Relaxed structures: GaN

In GaN, a fraction x of the N atoms was replaced by P. Every composition used one cell of 16 atoms with 8 of these sites, and the atoms and the lattice relaxed.

Ga8P7N (Fm-3m), unstable to distortion according to a learned potential, relaxed in PBE (VASP):
{"group": "Fm-3m", "cell": {"a": 10.136}, "sites": [["Ga", "8c", 0.25, 0.25, 0.25], ["Ga", "24e", 0, 0, 0.269], ["N", "4b", 0, 0, 0.5], ["P", "4a", 0, 0, 0], ["P", "24d", 0, 0.25, 0.25]]}
